Relaxed structures: LiTaCoAl

One point defect at a time was put into LiTaCoAl: Ta vacancy; Li-on-Ta antisite. The perfect cell has 32 atoms. Its lattice was held, and the atoms relaxed.

LiTaCoAl (F-43m), relaxed in rev-vdW-DF2 (VASP):
{"group": "F-43m", "cell": {"a": 5.918}, "sites": [["Al", "4c", 0.25, 0.25, 0.25], ["Co", "4b", 0, 0, 0.5], ["Li", "4a", 0, 0, 0], ["Ta", "4d", 0.25, 0.25, 0.75]]}

LiTaCoAl (F-43m), relaxed in vdW-DF2 (VASP):
{"group": "F-43m", "cell": {"a": 6.029}, "sites": [["Al", "4c", 0.25, 0.25, 0.25], ["Co", "4b", 0, 0, 0.5], ["Li", "4a", 0, 0, 0], ["Ta", "4d", 0.25, 0.25, 0.75]]}

A neutral Ta vacancy in LiTaCoAl (F-43m), 32-atom cell, spin-polarized, relaxed in r2SCAN (our DFT code):
{"group": "F-43m", "cell": {"a": 11.803}, "sites": [["Al", "4a", 0, 0, 0], ["Al", "4b", 0, 0, 0.5], ["Al", "24g", 0.0082, 0.25, 0.25], ["Co", "16e", 0.1198, 0.1198, 0.8802], ["Co", "16e", 0.125, 0.125, 0.375], ["Li", "16e", 0.1227, 0.1227, 0.1227], ["Li", "16e", 0.1614, 0.1614, 0.6614], ["Ta", "4c", 0.25, 0.25, 0.25], ["Ta", "24f", 0, 0, 0.2571]]}

A neutral Ta vacancy in LiTaCoAl (F-43m), 32-atom cell, spin-polarized, relaxed in PBEsol (our DFT code):
{"group": "F-43m", "cell": {"a": 11.769}, "sites": [["Al", "4a", 0, 0, 0], ["Al", "4b", 0, 0, 0.5], ["Al", "24g", 0.0077, 0.25, 0.25], ["Co", "16e", 0.1197, 0.1197, 0.8803], ["Co", "16e", 0.1251, 0.1251, 0.3749], ["Li", "16e", 0.1227, 0.1227, 0.1227], ["Li", "16e", 0.1624, 0.1624, 0.6624], ["Ta", "4c", 0.25, 0.25, 0.25], ["Ta", "24f", 0, 0, 0.2571]]}

A neutral Ta vacancy in LiTaCoAl (F-43m), 32-atom cell, spin-polarized, relaxed in rev-vdW-DF2 (VASP):
{"group": "F-43m", "cell": {"a": 11.835}, "sites": [["Al", "4a", 0, 0, 0], ["Al", "4b", 0, 0, 0.5], ["Al", "24g", 0.0079, 0.25, 0.25], ["Co", "16e", 0.1197, 0.1197, 0.8803], ["Co", "16e", 0.125, 0.125, 0.375], ["Li", "16e", 0.1226, 0.1226, 0.1226], ["Li", "16e", 0.1629, 0.1629, 0.6629], ["Ta", "4c", 0.25, 0.25, 0.25], ["Ta", "24f", 0, 0, 0.2574]]}

A neutral Ta vacancy in LiTaCoAl (F-43m), 32-atom cell, spin-polarized, relaxed in vdW-DF2 (VASP) (doubtful):
{"group": "F-43m", "cell": {"a": 12.059}, "sites": [["Al", "4a", 0, 0, 0], ["Al", "4b", 0, 0, 0.5], ["Al", "24g", 0.0079, 0.25, 0.25], ["Co", "16e", 0.1199, 0.1199, 0.8801], ["Co", "16e", 0.1248, 0.1248, 0.3752], ["Li", "16e", 0.1227, 0.1227, 0.1227], ["Li", "16e", 0.1638, 0.1638, 0.6638], ["Ta", "4c", 0.25, 0.25, 0.25], ["Ta", "24f", 0, 0, 0.2576]]}

A neutral Ta vacancy in LiTaCoAl (F-43m), 32-atom cell, spin-polarized, relaxed in r2SCAN+rVV10 (our DFT code):
{"group": "F-43m", "cell": {"a": 11.776}, "sites": [["Al", "4a", 0, 0, 0], ["Al", "4b", 0, 0, 0.5], ["Al", "24g", 0.008, 0.25, 0.25], ["Co", "16e", 0.12, 0.12, 0.88], ["Co", "16e", 0.125, 0.125, 0.375], ["Li", "16e", 0.1227, 0.1227, 0.1227], ["Li", "16e", 0.1613, 0.1613, 0.6613], ["Ta", "4c", 0.25, 0.25, 0.25], ["Ta", "24f", 0, 0, 0.2571]]}

A neutral Li-on-Ta antisite in LiTaCoAl (F-43m), 32-atom cell, spin-polarized, relaxed in r2SCAN (our DFT code):
{"group": "F-43m", "cell": {"a": 11.803}, "sites": [["Al", "4a", 0, 0, 0], ["Al", "4b", 0, 0, 0.5], ["Al", "24g", 0.002, 0.25, 0.25], ["Co", "16e", 0.1202, 0.1202, 0.8798], ["Co", "16e", 0.1254, 0.1254, 0.3746], ["Li", "4d", 0.25, 0.25, 0.75], ["Li", "16e", 0.1245, 0.1245, 0.1245], ["Li", "16e", 0.1345, 0.1345, 0.6345], ["Ta", "4c", 0.25, 0.25, 0.25], ["Ta", "24f", 0, 0, 0.2505]]}

A neutral Li-on-Ta antisite in LiTaCoAl (F-43m), 32-atom cell, spin-polarized, relaxed in PBEsol (our DFT code) (doubtful):
{"group": "F-43m", "cell": {"a": 11.769}, "sites": [["Al", "4a", 0, 0, 0], ["Al", "4b", 0, 0, 0.5], ["Al", "24g", 0.0019, 0.25, 0.25], ["Co", "16e", 0.12, 0.12, 0.88], ["Co", "16e", 0.1252, 0.1252, 0.3748], ["Li", "4d", 0.25, 0.25, 0.75], ["Li", "16e", 0.1244, 0.1244, 0.1244], ["Li", "16e", 0.1347, 0.1347, 0.6347], ["Ta", "4c", 0.25, 0.25, 0.25], ["Ta", "24f", 0, 0, 0.2512]]}

A neutral Li-on-Ta antisite in LiTaCoAl (F-43m), 32-atom cell, spin-polarized, relaxed in rev-vdW-DF2 (VASP) (doubtful):
{"group": "F-43m", "cell": {"a": 11.835}, "sites": [["Al", "4a", 0, 0, 0], ["Al", "4b", 0, 0, 0.5], ["Al", "24g", 0.0019, 0.25, 0.25], ["Co", "16e", 0.12, 0.12, 0.88], ["Co", "16e", 0.1252, 0.1252, 0.3748], ["Li", "4d", 0.25, 0.25, 0.75], ["Li", "16e", 0.1243, 0.1243, 0.1243], ["Li", "16e", 0.1348, 0.1348, 0.6348], ["Ta", "4c", 0.25, 0.25, 0.25], ["Ta", "24f", 0, 0, 0.2514]]}

A neutral Li-on-Ta antisite in LiTaCoAl (F-43m), 32-atom cell, spin-polarized, relaxed in vdW-DF2 (VASP) (doubtful):
{"group": "F-43m", "cell": {"a": 12.059}, "sites": [["Al", "4a", 0, 0, 0], ["Al", "4b", 0, 0, 0.5], ["Al", "24g", 0.0019, 0.25, 0.25], ["Co", "16e", 0.1202, 0.1202, 0.8798], ["Co", "16e", 0.1252, 0.1252, 0.3748], ["Li", "4d", 0.25, 0.25, 0.75], ["Li", "16e", 0.1243, 0.1243, 0.1243], ["Li", "16e", 0.1351, 0.1351, 0.6351], ["Ta", "4c", 0.25, 0.25, 0.25], ["Ta", "24f", 0, 0, 0.2516]]}

A neutral Li-on-Ta antisite in LiTaCoAl (F-43m), 32-atom cell, spin-polarized, relaxed in r2SCAN+rVV10 (our DFT code):
{"group": "F-43m", "cell": {"a": 11.776}, "sites": [["Al", "4a", 0, 0, 0], ["Al", "4b", 0, 0, 0.5], ["Al", "24g", 0.0019, 0.25, 0.25], ["Co", "16e", 0.1204, 0.1204, 0.8796], ["Co", "16e", 0.1254, 0.1254, 0.3746], ["Li", "4d", 0.25, 0.25, 0.75], ["Li", "16e", 0.1245, 0.1245, 0.1245], ["Li", "16e", 0.1345, 0.1345, 0.6345], ["Ta", "4c", 0.25, 0.25, 0.25], ["Ta", "24f", 0, 0, 0.2506]]}
